Relaxed structures: TlCuTiTe3

One point defect at a time was put into TlCuTiTe3: Te-on-Ti antisite; Tl-on-Te antisite (next to 3 Ti). The perfect cell has 36 atoms. Its lattice was held, and the atoms relaxed.

TlCuTiTe3 (P-1), relaxed in r2SCAN:
{"group": "P-1", "cell": {"a": 4.001, "b": 8.614, "c": 10.546, "alpha": 67.13, "beta": 90.0, "gamma": 90.0}, "sites": [["Cu", "2i", 0.25, 0.5789, 0.9002], ["Te", "2i", 0.2499, 0.0459, 0.6204], ["Te", "2i", 0.2499, 0.5788, 0.6554], ["Te", "2i", 0.25, 0.251, 0.0578], ["Ti", "2i", 0.2501, 0.2079, 0.3247], ["Tl", "2i", 0.2501, 0.781, 0.2127]]}

TlCuTiTe3 (P-1), relaxed in PBEsol:
{"group": "P-1", "cell": {"a": 3.88, "b": 8.545, "c": 10.231, "alpha": 112.95, "beta": 90.0, "gamma": 90.0}, "sites": [["Cu", "2i", 0.2501, 0.4227, 0.8999], ["Te", "2i", 0.2497, 0.9575, 0.6211], ["Te", "2i", 0.2498, 0.4276, 0.6497], ["Te", "2i", 0.2498, 0.7521, 0.0532], ["Ti", "2i", 0.2498, 0.7854, 0.3231], ["Tl", "2i", 0.2503, 0.2185, 0.2163]]}

TlCuTiTe3 (P-1), relaxed in r2SCAN+rVV10:
{"group": "P-1", "cell": {"a": 3.976, "b": 8.492, "c": 10.369, "alpha": 67.8, "beta": 90.0, "gamma": 90.0}, "sites": [["Cu", "2i", 0.25, 0.5778, 0.8991], ["Te", "2i", 0.2499, 0.5748, 0.651], ["Te", "2i", 0.2499, 0.0454, 0.6221], ["Te", "2i", 0.25, 0.249, 0.0567], ["Ti", "2i", 0.2501, 0.2101, 0.3257], ["Tl", "2i", 0.2501, 0.7811, 0.2106]]}

A neutral Te-on-Ti antisite in TlCuTiTe3 (P-1), 36-atom cell, relaxed in r2SCAN:
36
Lattice="8.6143 -4.0009 0.0278 -4.4841 0 -9.7309 8.6143 8.0017 0.0278" pbc="T T T"
Te 1.796 -1.047 -9.167
Te 1.684 3.012 -9.241
Te 10.379 3.031 -9.126
Cu 0.096 0.862 -8.828
Cu 8.677 1.129 -8.794
Cu 8.718 5.008 -8.728
Tl 5.164 7.01 -7.766
Tl 5.342 -1.024 -7.667
Tl 4.973 3.016 -7.737
Ti 1.032 -1.108 -6.581
Ti 9.623 3.103 -6.538
Te -0.949 0.797 -6.419
Te 7.64 1.206 -6.389
Te 7.662 5.004 -6.368
Te 1.042 3.01 -6.286
Te 3.04 0.875 -6.001
Te 11.655 4.999 -5.997
Te 3.025 5.133 -5.979
Te 1.167 -1.034 -3.693
Te 9.76 3.035 -3.648
Te 9.77 -0.999 -3.353
Te 4.993 3.014 -3.351
Te 5.076 -1.02 -3.344
Te 13.665 3.006 -3.323
Ti 3.147 0.942 -3.135
Ti 11.733 1.06 -3.085
Ti 11.738 5.002 -3.116
Tl 7.533 -3.088 -2.031
Tl 7.463 1.102 -1.977
Tl 7.561 4.968 -2
Cu 4.084 -1.017 -0.962
Cu 4.006 3.016 -0.965
Cu 12.681 3.006 -0.938
Te 2.401 0.967 -0.569
Te 10.988 1.039 -0.526
Te 11.038 4.999 -0.529

A neutral Te-on-Ti antisite in TlCuTiTe3 (P-1), 36-atom cell, relaxed in PBEsol:
36
Lattice="8.5446 -3.8802 0.0618 -4.4871 0 -9.4538 8.5446 7.7603 0.0618" pbc="T T T"
Te 1.692 2.924 -8.984
Te 1.788 -1.008 -8.934
Te 10.304 2.929 -8.855
Cu 0.057 0.843 -8.539
Cu 8.57 1.088 -8.463
Cu 8.595 4.855 -8.441
Tl 4.841 2.922 -7.45
Tl 5.044 6.785 -7.485
Tl 5.265 -0.979 -7.329
Ti 0.966 -1.117 -6.393
Ti 9.491 3.056 -6.312
Te -1.037 0.722 -6.158
Te 7.477 1.226 -6.091
Te 0.891 2.923 -6.078
Te 7.477 4.852 -6.107
Te 2.944 0.835 -5.822
Te 11.54 4.852 -5.766
Te 2.933 4.989 -5.8
Te 1.171 -1.015 -3.565
Te 9.699 2.952 -3.489
Te 5.103 -0.987 -3.288
Te 5.002 2.924 -3.312
Te 13.618 2.912 -3.239
Te 9.712 -0.968 -3.147
Ti 3.152 0.909 -3.017
Ti 11.7 4.851 -2.951
Ti 11.669 1.035 -2.932
Tl 7.479 -3.001 -2.001
Tl 7.413 1.082 -1.963
Tl 7.491 4.811 -1.974
Cu 4.063 -1.002 -0.934
Cu 4.006 2.921 -0.928
Cu 12.595 2.932 -0.873
Te 2.356 0.939 -0.487
Te 10.877 1.005 -0.409
Te 10.896 4.846 -0.426

A neutral Tl-on-Te antisite (next to 3 Ti) in TlCuTiTe3 (P-1), 36-atom cell, relaxed in r2SCAN:
36
Lattice="8.6143 -4.0009 0.0278 -4.4841 0 -9.7309 8.6143 8.0017 0.0278" pbc="T T T"
Te 1.735 2.976 -9.294
Te 1.759 -1.014 -9.095
Te 10.383 3.013 -9.104
Cu 0.105 0.967 -8.766
Cu 8.704 1.018 -8.806
Cu 8.694 4.994 -8.703
Tl 5.135 -0.966 -7.642
Tl 5.003 3.005 -7.638
Tl 5.138 6.973 -7.625
Ti 0.903 3.04 -6.78
Ti 0.977 -1.047 -6.523
Ti 9.613 3.05 -6.521
Te -0.932 1.021 -6.392
Te 7.682 1.025 -6.406
Te 7.658 4.994 -6.329
Te 11.599 5.017 -5.97
Te 2.836 1.067 -5.932
Te 2.864 4.951 -5.948
Tl 9.672 -1.129 -3.879
Te 1.122 -0.977 -3.639
Te 9.758 2.964 -3.649
Te 4.903 2.994 -3.392
Te 5.144 -1.11 -3.258
Te 13.773 3.133 -3.23
Ti 3.283 0.781 -3.114
Ti 11.931 1.248 -3.131
Ti 11.72 5.025 -3.117
Tl 7.673 0.984 -2
Tl 7.586 4.97 -2.045
Tl 7.798 -3.001 -1.79
Cu 3.978 3.022 -1
Cu 4.081 -1.045 -0.885
Cu 12.684 3.049 -0.869
Te 2.429 0.985 -0.573
Te 11.014 1.034 -0.613
Te 10.998 5.005 -0.495

A neutral Tl-on-Te antisite (next to 3 Ti) in TlCuTiTe3 (P-1), 36-atom cell, relaxed in PBEsol:
36
Lattice="8.5446 -3.8802 0.0618 -4.4871 0 -9.4538 8.5446 7.7603 0.0618" pbc="T T T"
Te 1.701 2.884 -9.022
Te 1.729 -0.976 -8.885
Te 10.306 2.928 -8.857
Cu 0.022 0.937 -8.492
Cu 8.592 1.001 -8.46
Cu 8.572 4.843 -8.404
Tl 5.062 -0.943 -7.347
Tl 4.976 2.892 -7.346
Tl 5.062 6.782 -7.326
Ti 0.891 2.919 -6.537
Ti 0.893 -1.011 -6.365
Ti 9.477 2.946 -6.326
Te -0.993 0.994 -6.111
Te 7.574 0.966 -6.063
Te 7.51 4.829 -6.05
Te 2.799 1.013 -5.773
Te 2.835 4.801 -5.788
Te 11.446 4.865 -5.754
Tl 9.697 -0.967 -3.537
Te 1.121 -0.935 -3.54
Te 9.695 2.87 -3.504
Te 5.001 2.892 -3.33
Te 5.111 -1.047 -3.221
Te 13.68 3.009 -3.148
Ti 3.24 0.819 -3.004
Ti 11.813 1.123 -2.953
Ti 11.646 4.856 -2.95
Tl 7.572 0.962 -1.981
Tl 7.528 4.825 -1.985
Tl 7.66 -2.872 -1.86
Cu 3.966 2.91 -0.977
Cu 4.022 -1.014 -0.871
Cu 12.572 2.954 -0.81
Te 2.329 0.962 -0.506
Te 10.885 0.983 -0.466
Te 10.847 4.847 -0.395

A neutral Tl-on-Te antisite (next to 3 Ti) in TlCuTiTe3 (P-1), 36-atom cell, relaxed in r2SCAN+rVV10:
36
Lattice="8.4917 -3.9763 0.0817 -4.4815 0 -9.6441 8.4917 7.9526 0.0817" pbc="T T T"
Te 1.68 2.952 -9.167
Te 1.687 -1.008 -8.991
Te 10.207 3.002 -8.947
Cu 0.022 0.958 -8.655
Cu 8.527 1.02 -8.623
Cu 8.5 4.96 -8.533
Tl 4.998 -0.952 -7.539
Tl 4.898 2.981 -7.544
Tl 5.012 6.921 -7.512
Ti 0.795 3 -6.674
Ti 0.892 -1.031 -6.434
Ti 9.417 3.018 -6.378
Te -1.023 0.997 -6.279
Te 7.482 1.023 -6.23
Te 7.465 4.954 -6.159
Te 2.762 1.064 -5.858
Te 2.788 4.904 -5.871
Te 11.392 4.983 -5.839
Tl 9.569 -1.032 -3.747
Te 1.087 -0.961 -3.58
Te 9.599 2.941 -3.526
Te 4.911 2.969 -3.347
Te 5.08 -1.082 -3.247
Te 13.588 3.095 -3.158
Ti 3.228 0.818 -3.061
Ti 11.752 1.181 -3.003
Ti 11.566 4.982 -3.012
Tl 7.466 4.946 -1.951
Tl 7.555 0.965 -1.922
Tl 7.648 -2.942 -1.79
Cu 3.944 2.99 -0.966
Cu 4.02 -1.035 -0.871
Cu 12.509 3.025 -0.792
Te 2.355 0.981 -0.537
Te 10.842 1.015 -0.498
Te 10.818 4.97 -0.413
